Relaxed structures from a DFT study of Se on N's site in Si3N4 (P31c)

They can include metastable forms and reference structures, such as a clean host or a free molecule. Learned potentials proposed many of the starting structures, and made any amorphous part.

A periodic cell (N47SeSi36, charge -5), relaxed in DD-RSH-CAM:
84
Lattice="3.8763 -6.7139 5.6197 -7.7525 0 5.6197 -3.8763 -6.7139 -5.6197" pbc="T T T"
N -3.835 -6.726 -4.02
N -2.724 -8.877 -2.68
N -6.314 -6.618 -2.637
N -2.56 -4.596 -2.616
N -1.452 -11.142 -1.379
N -5.22 -8.982 -1.439
N -8.79 -6.471 -1.265
N -0.997 -6.359 -1.28
N -1.132 -2.619 -1.283
N -3.842 -6.636 -1.234
Si -5.447 -6.123 -1.19
Si -2.553 -5.57 -1.171
N -5.52 -4.366 -1.247
Si -3.437 -8.479 -0.908
Si -5.974 -9.653 0.01
Si -7.931 -7.302 0.01
Si -0.257 -7.277 0.017
Si -5.209 -3.241 0.001
Si -2.296 -2.85 0.002
Se -3.861 -10.809 0.068
Si -1.591 -9.775 0.109
N -6.317 -6.698 0.205
N -2.665 -4.528 0.205
Si -2.671 -8.106 1.404
N -8.761 -7.007 1.531
N -1.087 -6.972 1.482
N -4.997 -4.025 1.544
N -1.659 -2.293 1.5
Si 0.328 -11.735 1.64
N -1.115 -10.873 1.592
Si -10.295 -7.868 1.637
Si -5.478 -7.256 1.634
Si -1.595 -0.562 1.633
N -5.695 -8.977 1.653
N -3.906 -6.637 1.735
Si -3.533 -5.007 1.654
N -7.722 -4.45 2.49
N -0.004 -4.467 2.51
N -3.868 -11.152 2.817
Si -2.269 -10.468 2.817
Si -0.285 -6.158 2.763
Si -7.972 -6.141 2.809
Si -6.149 -3.813 2.804
Si -9.071 -3.428 2.804
Si -4.083 -12.833 2.856
Si -5.226 -10.107 2.875
Si 1.582 -3.812 2.864
Si -1.305 -3.346 2.857
N -6.458 -11.344 3.006
N 1.388 -6.698 3.008
N -6.335 -6.63 3.019
N -2.586 -4.566 3.021
N -6.537 -2.131 3.013
N -2.682 -8.817 3.106
N -1.092 -6.497 4.295
N -5.554 -4.379 4.337
N -5.068 -9.276 4.403
Si -5.512 -6.119 4.448
Si 2.278 -6.096 4.404
Si -2.574 -5.585 4.425
Si -6.428 -12.31 4.453
Si -3.566 -8.392 4.473
N -3.896 -6.7 4.485
Si -7.403 -1.702 4.45
N 0.009 -8.906 5.334
N -7.745 -8.941 5.374
N -3.799 -2.255 5.373
Si -6.218 -9.592 5.649
Si -0.201 -7.201 5.606
Si -5.14 -3.271 5.629
N -6.494 -11.3 5.843
N 1.485 -6.798 5.778
N -6.334 -6.726 5.826
N -2.825 -4.586 5.79
N -6.431 -2.101 5.785
N -2.62 -8.798 5.869
N -5.059 -4.106 7.149
N -5.544 -9.015 7.167
N -1.009 -6.977 7.163
Si -2.545 -7.804 7.269
Si -5.527 -7.276 7.255
N -3.885 -6.71 7.289
Si -3.589 -4.995 7.266
N -3.851 -6.737 10.058
